Crystal record: Cu3VS3Te (R3m)

The starting structure is a calculated one, made by putting other elements into a structure from the Materials Project or the Crystallography Open Database and relaxing it with the learned potential PET-OMat.

How was it computed?
The geometry is from PBEsol (VASP, 520 eV cutoff) under symmetry constraints. Values from the hybrid HSE06 (VASP) and the machine-learned potential SevenNet-l3i5 follow a separate relaxation.

Computing times, on virtual CPUs of a shared Intel Xeon server
Method | k-points | One run
PBEsol (VASP) | 5×5×5 | not given
r2SCAN (GPAW) | 5×5×5 | 3.8 min on 2 CPUs
OFR2 (VASP) | 5×5×5 | not given
DD-RSH-CAM (VASP) | 3×3×3 | not given
HSE06 (VASP) | 3×3×3 | not given
SevenNet-l3i5 | n/a | under 1 s on 1 CPU
PBEsol+DMFT (w2dynamics) | 6×6×6 | not given
One run is the wall time to compute the 8-atom cell from scratch, at fixed geometry with those k-points, plus any analysis of its bands, orbitals and charges, which differs between methods. One run of DD-RSH-CAM (VASP) leaves out the run for its permittivity. Semilocal runs correct the energies, forces and stresses of HSE06 (VASP) for a coarse k-mesh, and a single run's time leaves them out. DMFT's k-points and times are for primitive cells, which can have fewer atoms, and one run covers its bands and all the iterations of its loop.

Spin-orbit coupling is left out of the properties listed below, though the crystal holds Te. The formation energy's elemental references include the S8 molecule. The HSE06 k-mesh is coarse, which can put its gap about 0.05 eV off.

Where are the atoms?
The crystal is trigonal (R3m). Its primitive cell in extended XYZ format, in Å:
8
Lattice="3.9272 2.2673 3.0046 -3.9272 2.2673 3.0046 0 -4.5347 3.0046" pbc="T T T"
S 2.136 -1.233 6.775
S 0 2.467 6.775
S -2.136 -1.233 6.775
V 0 0 1.521
Cu -2.014 1.163 3.003
Cu 0 -2.326 3.003
Cu 2.014 1.163 3.003
Te 0 0 4.072

What does the calculation predict?
Property | Method and value
Band gap (eV) | PBEsol gives 0.77, HSE06 gives 1.72
Formation energy (eV/atom) | PBEsol gives −0.531, HSE06 gives −0.629, SevenNet-l3i5 gives −0.519
Volume per atom (Å³) | PBEsol gives 20.07, HSE06 gives 21.61, SevenNet-l3i5 gives 21.34
Bulk modulus (GPa) | PBEsol gives 47, SevenNet-l3i5 gives 41
Harmonic-mean electron mass (m_e) | PBEsol gives 1.549, HSE06 gives 1.751

In PBEsol the gap is indirect; the valence edge is mainly Cu d and S p; the conduction edge is mainly V d. Dynamical mean-field theory (PBEsol+DMFT in w2dynamics; U = 9.4 eV and J = 0.98 eV on Cu d; U = 4.9 eV and J = 0.64 eV on V d; a static U of 3 eV on S p and 2 eV on Te p) describes the paramagnet at 600 K. Such results depend on U and J, and a gap is typically 0.6 eV off. The paramagnet is an insulator, whose states are 29% V and Cu d just below the gap and 68% just above. It has a gap of about 0.8 eV and no large unscreened d moment.

What is known of its stability?
At 0 K, PBEsol finds no imaginary vibration at the zone centre.